Crystal record: CeIrCoSi2 (F222)

This crystal was derived from LaIrCoSi2 (I-4m2) by replacing La by Ce, then rearranging the Co and Ir atoms into a pattern of space group F222.

Structure relaxed by PBEsol in the program VASP. Also run on that structure: N12 (VASP). Relaxed separately: the machine-learned potential MACE-MPA-0.

Computing times, on virtual CPUs of a shared AMD EPYC server
Method | k-points | One run
PBEsol (VASP) | 6×6×6 | 8 min on 16 CPUs
N12 (VASP) | 6×6×6 | 16 min on 8 CPUs
MACE-MPA-0 | n/a | under 1 s on 1 CPU
One run is the wall time to compute the 15-atom cell from scratch, at fixed geometry with those k-points, plus any analysis of its bands, orbitals and charges, which differs between methods.

N12 is a nonseparable gradient functional of the Minnesota family, fitted to molecules and solids. The density of states is a broadened average over interpolated bands, and can be 20% or more from the value at the Fermi level itself. The spins were started parallel, and another order may lie lower.

data_CeIrCoSi2
_symmetry_space_group_name_H-M 'F222'
_symmetry_Int_Tables_number 22
_cell_length_a 5.608
_cell_length_b 9.871
_cell_length_c 16.966
_cell_angle_alpha 90
_cell_angle_beta 90
_cell_angle_gamma 90
loop_
_atom_site_label
_atom_site_fract_x
_atom_site_fract_y
_atom_site_fract_z
Si1 0 0.3758 0
Si2 0.0176 0.1262 0.1664
Co1 0.25 0.25 0.0815
Ir1 0.25 0.25 0.75
Ce1 0 0 0
Ce2 0 0 0.3331
Ir2 0.25 0.25 0.5836
Co2 0.25 0.25 0.25

Property | Method and value
Formation energy (eV/atom) | PBEsol gives −0.928, MACE-MPA-0 gives −0.911
Spin moment per atom (μB) | PBEsol gives 0.09, N12 gives 0.16
Volume per atom (Å³) | PBEsol gives 15.65, MACE-MPA-0 gives 16.19
Bulk modulus (GPa) | MACE-MPA-0 gives 144
Density of states within 0.4 eV of E_F (states/eV per atom) | PBEsol gives 1.61, N12 gives 1.54

It has no band gap in PBEsol, and the states at the Fermi level are mainly Ce f. In GPAW, PBEsol gives a density of states within 0.4 eV of E_F of 1.84 states/eV per atom.

At 0 K, MACE-MPA-0 finds no imaginary vibration in a supercell of 60 atoms.